Relaxed structures: NpAl2

In NpAl2, one Np atom in 8 was replaced by Zr or Ta. All runs used one cell of 24 atoms, in which the atoms and the lattice relaxed.

NpAl2 (Fd-3m), spin-polarized, relaxed in PBEsol (VASP):
{"group": "Fd-3m", "origin": 2, "cell": {"a": 7.644}, "sites": [["Al", "16d", 0, 0, 0.5], ["Np", "8a", 0.125, 0.125, 0.125]]}

Zr substituting for Np in NpAl2 (Fd-3m), 1 in 8, spin-polarized, relaxed in PBEsol (VASP):
{"group": "P-43m", "cell": {"a": 7.627}, "sites": [["Al", "4e", 0.3737, 0.3737, 0.6263], ["Al", "12i", 0.122, 0.122, 0.6289], ["Np", "3c", 0, 0.5, 0.5], ["Np", "4e", 0.2573, 0.2573, 0.2573], ["Zr", "1a", 0, 0, 0]]}

Zr substituting for Np in NpAl2 (Fd-3m), 1 in 8, spin-polarized, relaxed in r2SCAN (VASP):
{"group": "P-43m", "cell": {"a": 7.797}, "sites": [["Al", "4e", 0.373, 0.373, 0.627], ["Al", "12i", 0.1221, 0.1221, 0.6299], ["Np", "3c", 0, 0.5, 0.5], ["Np", "4e", 0.2517, 0.2517, 0.2517], ["Zr", "1a", 0, 0, 0]]}

Ta substituting for Np in NpAl2 (Fd-3m), 1 in 8, spin-polarized, relaxed in PBEsol (VASP):
{"group": "P-43m", "cell": {"a": 7.585}, "sites": [["Al", "4e", 0.3732, 0.3732, 0.6268], ["Al", "12i", 0.1211, 0.1211, 0.6307], ["Np", "3c", 0, 0.5, 0.5], ["Np", "4e", 0.2551, 0.2551, 0.2551], ["Ta", "1a", 0, 0, 0]]}

Ta substituting for Np in NpAl2 (Fd-3m), 1 in 8, spin-polarized, relaxed in r2SCAN (VASP):
{"group": "P-43m", "cell": {"a": 7.758}, "sites": [["Al", "4e", 0.3728, 0.3728, 0.6272], ["Al", "12i", 0.1213, 0.1213, 0.6317], ["Np", "3c", 0, 0.5, 0.5], ["Np", "4e", 0.2487, 0.2487, 0.2487], ["Ta", "1a", 0, 0, 0]]}
